Relaxed structures: MnCo2Sn

A uniaxial stress strained MnCo2Sn along [110]. Positive strain is tensile. The atoms and the rest of the lattice relaxed, so that the only stress is the imposed one.

MnCo2Sn (Fm-3m), -3% uniaxial strain along [110], spin-polarized, relaxed in r2SCAN:
{"group": "Immm", "cell": {"a": 4.082, "b": 4.206, "c": 6.06}, "sites": [["Co", "4j", 0, 0.5, 0.2517], ["Mn", "2a", 0, 0, 0], ["Sn", "2c", 0, 0, 0.5]]}

MnCo2Sn (Fm-3m), -3% uniaxial strain along [110], spin-polarized, relaxed in PBEsol:
{"group": "Immm", "cell": {"a": 4.047, "b": 4.167, "c": 6.024}, "sites": [["Co", "4j", 0, 0.5, 0.2521], ["Mn", "2a", 0, 0, 0], ["Sn", "2c", 0, 0, 0.5]]}

MnCo2Sn (Fm-3m), -3% uniaxial strain along [110], spin-polarized, relaxed in r2SCAN+rVV10:
{"group": "Immm", "cell": {"a": 4.067, "b": 4.19, "c": 6.039}, "sites": [["Co", "4j", 0, 0.5, 0.2517], ["Mn", "2a", 0, 0, 0], ["Sn", "2c", 0, 0, 0.5]]}

MnCo2Sn (Fm-3m), -3% uniaxial strain along [110], spin-polarized, relaxed in HSE06 (doubtful):
{"group": "Immm", "cell": {"a": 4.258, "b": 4.385, "c": 6.314}, "sites": [["Co", "4j", 0, 0.5, 0.2498], ["Mn", "2a", 0, 0, 0], ["Sn", "2c", 0, 0, 0.5]]}

MnCo2Sn (Fm-3m), -1.5% uniaxial strain along [110], spin-polarized, relaxed in r2SCAN:
{"group": "Immm", "cell": {"a": 4.145, "b": 4.208, "c": 6.002}, "sites": [["Co", "4j", 0, 0.5, 0.2508], ["Mn", "2a", 0, 0, 0], ["Sn", "2c", 0, 0, 0.5]]}

MnCo2Sn (Fm-3m), -1.5% uniaxial strain along [110], spin-polarized, relaxed in PBEsol:
{"group": "Immm", "cell": {"a": 4.11, "b": 4.17, "c": 5.96}, "sites": [["Co", "4j", 0, 0.5, 0.2511], ["Mn", "2a", 0, 0, 0], ["Sn", "2c", 0, 0, 0.5]]}

MnCo2Sn (Fm-3m), -1.5% uniaxial strain along [110], spin-polarized, relaxed in r2SCAN+rVV10:
{"group": "Immm", "cell": {"a": 4.13, "b": 4.192, "c": 5.981}, "sites": [["Co", "4j", 0, 0.5, 0.2508], ["Mn", "2a", 0, 0, 0], ["Sn", "2c", 0, 0, 0.5]]}

MnCo2Sn (Fm-3m), -1.5% uniaxial strain along [110], spin-polarized, relaxed in HSE06 (doubtful):
{"group": "Immm", "cell": {"a": 4.324, "b": 4.39, "c": 6.251}, "sites": [["Co", "4j", 0, 0.5, 0.2498], ["Mn", "2a", 0, 0, 0], ["Sn", "2c", 0, 0, 0.5]]}

MnCo2Sn (Fm-3m), +1.5% uniaxial strain along [110], spin-polarized, relaxed in r2SCAN:
{"group": "Immm", "cell": {"a": 4.209, "b": 4.271, "c": 5.906}, "sites": [["Co", "4j", 0, 0.5, 0.2508], ["Mn", "2a", 0, 0, 0], ["Sn", "2c", 0, 0, 0.5]]}

MnCo2Sn (Fm-3m), +1.5% uniaxial strain along [110], spin-polarized, relaxed in PBEsol:
{"group": "Immm", "cell": {"a": 4.175, "b": 4.235, "c": 5.845}, "sites": [["Co", "4j", 0, 0.5, 0.251], ["Mn", "2a", 0, 0, 0], ["Sn", "2c", 0, 0, 0.5]]}

MnCo2Sn (Fm-3m), +1.5% uniaxial strain along [110], spin-polarized, relaxed in r2SCAN+rVV10:
{"group": "Immm", "cell": {"a": 4.194, "b": 4.256, "c": 5.883}, "sites": [["Co", "4j", 0, 0.5, 0.2508], ["Mn", "2a", 0, 0, 0], ["Sn", "2c", 0, 0, 0.5]]}

MnCo2Sn (Fm-3m), +1.5% uniaxial strain along [110], spin-polarized, relaxed in HSE06 (doubtful):
{"group": "Immm", "cell": {"a": 4.391, "b": 4.456, "c": 6.173}, "sites": [["Co", "4j", 0, 0.5, 0.2501], ["Mn", "2a", 0, 0, 0], ["Sn", "2c", 0, 0, 0.5]]}

MnCo2Sn (Fm-3m), +3% uniaxial strain along [110], spin-polarized, relaxed in r2SCAN:
{"group": "Immm", "cell": {"a": 4.211, "b": 4.335, "c": 5.863}, "sites": [["Co", "4j", 0, 0.5, 0.2515], ["Mn", "2a", 0, 0, 0], ["Sn", "2c", 0, 0, 0.5]]}

MnCo2Sn (Fm-3m), +3% uniaxial strain along [110], spin-polarized, relaxed in r2SCAN+rVV10:
{"group": "Immm", "cell": {"a": 4.196, "b": 4.319, "c": 5.841}, "sites": [["Co", "4j", 0, 0.5, 0.2515], ["Mn", "2a", 0, 0, 0], ["Sn", "2c", 0, 0, 0.5]]}

MnCo2Sn (Fm-3m), +3% uniaxial strain along [110], spin-polarized, relaxed in HSE06 (doubtful):
{"group": "Immm", "cell": {"a": 4.407, "b": 4.522, "c": 6.136}, "sites": [["Co", "4j", 0, 0.5, 0.2505], ["Mn", "2a", 0, 0, 0], ["Sn", "2c", 0, 0, 0.5]]}

MnCo2Sn (Fm-3m), +3% uniaxial strain along [110], other dimensions held, spin-polarized, relaxed in r2SCAN:
{"group": "Immm", "cell": {"a": 4.208, "b": 4.335, "c": 5.951}, "sites": [["Co", "4j", 0, 0.5, 0.2516], ["Mn", "2a", 0, 0, 0], ["Sn", "2c", 0, 0, 0.5]]}

MnCo2Sn (Fm-3m), +3% uniaxial strain along [110], other dimensions held, spin-polarized, relaxed in r2SCAN+rVV10:
{"group": "Immm", "cell": {"a": 4.193, "b": 4.319, "c": 5.93}, "sites": [["Co", "4j", 0, 0.5, 0.2516], ["Mn", "2a", 0, 0, 0], ["Sn", "2c", 0, 0, 0.5]]}

MnCo2Sn (Fm-3m), +3% uniaxial strain along [110], other dimensions held, spin-polarized, relaxed in HSE06 (doubtful):
{"group": "Immm", "cell": {"a": 4.39, "b": 4.522, "c": 6.208}, "sites": [["Co", "4j", 0, 0.5, 0.2505], ["Mn", "2a", 0, 0, 0], ["Sn", "2c", 0, 0, 0.5]]}
